Relaxed structures: MgZn5O6

One point defect at a time was put into MgZn5O6: O vacancy (site 5 of 6); Zn vacancy (site 5 of 5); Cu interstitial. The perfect cell has 36 atoms. Its lattice was held, and the atoms relaxed.

A neutral O vacancy (site 5 of 6) in MgZn5O6 (Cm), 36-atom cell, relaxed in PBEsol (Quantum ESPRESSO):
35
Lattice="-1.9299 0 7.3942 5.9045 -4.8684 0.009 5.9045 4.8684 0.009" pbc="T T T"
Zn 9.279 -1.623 0.223
Zn 3.185 0.019 0.39
Zn 9.089 1.604 0.399
Mg 6.36 -3.243 0.831
Mg 6.36 -0.002 0.831
Mg 6.373 3.246 0.918
O 6.235 -1.623 1.924
O 0.339 0.013 1.951
O 6.244 1.61 1.96
O 3.546 3.246 2.238
O 3.509 -3.247 2.347
O 3.509 0.001 2.347
Zn 4.508 -1.623 2.879
Zn 10.391 -0.005 2.911
Zn 4.487 1.627 2.902
Zn 7.698 -1.623 3.241
Zn 1.78 0.018 3.321
Zn 7.684 1.605 3.33
O 1.641 -1.623 4.415
O 7.564 -0.029 4.421
O 1.659 1.652 4.412
O 4.813 -1.623 4.824
O -1.14 -0.02 4.853
O 4.765 1.643 4.862
Zn 5.792 -3.256 5.341
Zn 5.792 0.011 5.341
Zn 5.807 3.246 5.36
Zn 3.074 -1.623 5.773
Zn 8.925 -0.202 5.874
Zn 3.02 1.825 5.865
O 2.999 -3.304 6.85
O 2.999 0.058 6.85
O 0.233 -1.623 7.303
O 6.176 -0.031 7.281
O 0.271 1.654 7.273

A neutral Zn vacancy (site 5 of 5) in MgZn5O6 (Cm), 36-atom cell, spin-polarized, relaxed in PBEsol (Quantum ESPRESSO):
35
Lattice="-1.9299 0 7.3942 5.9045 -4.8684 0.009 5.9045 4.8684 0.009" pbc="T T T"
Zn 3.18 0.024 0.403
Zn 9.084 1.599 0.412
Mg 6.354 -3.239 0.849
Mg 6.354 -0.007 0.849
Mg 6.334 3.246 0.863
O 0.331 0.008 1.945
O 6.234 -1.623 1.957
O 6.235 1.615 1.954
O 3.508 -3.236 2.359
O 3.508 -0.01 2.359
O 3.561 3.246 2.529
Zn 4.506 -1.623 2.892
Zn 10.402 0.003 2.879
Zn 4.497 1.62 2.87
Zn 7.689 -1.623 3.257
Zn 1.748 -0.011 3.298
Zn 7.652 1.634 3.307
O 1.612 -1.623 4.427
O 7.558 -0.001 4.398
O 1.654 1.624 4.389
O 4.824 -1.623 4.828
O -1.059 0.039 4.797
O 4.846 1.584 4.806
Zn 5.843 -3.221 5.374
Zn 5.843 -0.025 5.374
Zn 5.743 3.246 5.402
Zn 3.06 -1.623 5.757
Zn 8.971 0.006 5.77
Zn 3.067 1.617 5.761
O 3.247 3.246 6.717
O 2.99 -3.238 6.874
O 2.99 -0.008 6.874
O 6.071 0.159 7.238
O 0.166 1.464 7.229
O 0.282 -1.623 7.313

A neutral Cu interstitial in MgZn5O6 (Cm), 36-atom cell, relaxed in PBEsol (Quantum ESPRESSO):
37
Lattice="-1.9299 0 7.3942 5.9045 -4.8684 0.009 5.9045 4.8684 0.009" pbc="T T T"
Zn 9.031 -1.632 0.394
Zn 3.158 0.052 0.405
Mg 6.387 -3.214 0.82
Mg 6.212 0.015 0.908
Mg 6.067 3.378 0.879
Zn 8.329 2.02 1.114
O 6.243 -1.623 1.929
O 0.328 0.093 1.942
O 6.348 1.703 1.935
O 3.564 0.02 2.344
O 3.59 3.268 2.301
O 3.463 -3.19 2.633
Zn 4.556 -1.583 2.934
Zn 10.415 0.057 2.865
Zn 4.511 1.646 2.915
Zn 7.707 -1.666 3.231
Zn 1.774 -0.005 3.264
Zn 7.577 1.616 3.581
O 7.565 -0.103 4.423
O 1.699 1.619 4.359
O 1.672 -1.559 4.469
O -0.901 -0.037 4.732
O 4.888 -1.621 4.845
O 4.872 1.632 4.834
Zn 5.871 -3.247 5.334
Zn 5.799 -0.013 5.346
Zn 5.874 3.217 5.435
Zn 9.194 -0.198 5.535
Zn 3.145 -1.584 5.747
Zn 3.089 1.574 5.725
O 3.307 -3.308 6.652
O 2.917 3.216 6.795
O 2.962 -0.004 6.883
Cu 7.611 0.841 7.011
O 0.26 1.65 7.265
O 0.006 -1.428 7.362
O 6.013 0.021 7.367
